Trigonal RbInSbH from first principles

RbInSbH was modelled from RbGaSbH (P3m1) by replacing Ga by In.

Method
r2SCAN: meta-GGA DFT (our DFT code), gave the structure
HSE06: hybrid DFT (VASP), at the r2SCAN geometry
PBEsol: plane-wave DFT (our DFT code), relaxed for itself
SevenNet-0+D3(BJ): machine-learned potential, relaxed for itself

Computing times, on virtual CPUs of a shared AMD EPYC server
Method | k-points | One run
r2SCAN (our DFT code) | 8×8×5 | 35 s on 1 CPU
PBEsol (our DFT code) | 8×8×5 | 33 s on 1 CPU
r2SCAN+D3(BJ) (our DFT code) | 8×8×5 | 15 s on 1 CPU
HLE17 (VASP) | 8×8×5 | not given
HSEsol (VASP) | 5×5×3 | not given
HSE06 (VASP) | 5×5×3 | not given
SevenNet-0+D3(BJ) | n/a | under 1 s on 1 CPU
One run is the wall time to compute the 4-atom cell from scratch, at fixed geometry with those k-points, plus any analysis of its bands, orbitals and charges, which differs between methods.

Spin-orbit coupling is left out of the properties listed below, though the crystal holds Sb.

Structure
The crystal is trigonal, P3m1 (No. 156), with a = 4.641 Å, c = 6.413 Å. Its sites are H 1b (1/3, 2/3, 0.140); In 1b (1/3, 2/3, 0.425); Rb 1a (0, 0, 0.993); Sb 1c (2/3, 1/3, 0.578). Rb has 3 H at 2.84 Å; In has 1 H at 1.82 and 3 Sb at 2.85 Å.

Properties
Property | r2SCAN | HSE06 | PBEsol | SevenNet-0+D3(BJ)
Band gap (eV) | 1.01 | 1.26 | 0.69 | n/a
Formation energy (eV/atom) | −0.410 | n/a | −0.280 | −0.288
Volume per atom (Å³) | 29.91 | n/a | 28.93 | 29.97
Bulk modulus (GPa) | n/a | n/a | 23 | 16
Harmonic-mean electron mass (m_e) | 0.083 | n/a | 0.064 | n/a
Harmonic-mean hole mass (m_e) | 0.15 | n/a | 0.13 | n/a
Shear modulus (GPa) | n/a | n/a | 14 | 7
Debye temperature from elasticity (K) | n/a | n/a | 187 | 132
Highest TO phonon at Γ (cm⁻¹) | 1421 | n/a | 1392 | 1150

In r2SCAN the gap is direct; the valence edge is mainly Sb p and In p; the conduction edge is mainly In s and Sb s. The cohesive energies that follow leave out zero-point motion and spin-orbit coupling. Auxiliary-field quantum Monte Carlo (AFQMC, in our DFT code with VASP) gives a cohesive energy of 2.51 ± 0.07 eV/atom at the r2SCAN geometry, while PBEsol gives 2.52, r2SCAN gives 2.41, Hartree-Fock gives 1.41 and the RPA on Hartree-Fock's orbitals gives 2.24.

Stability
At 0 K, r2SCAN finds no imaginary vibration at the zone centre.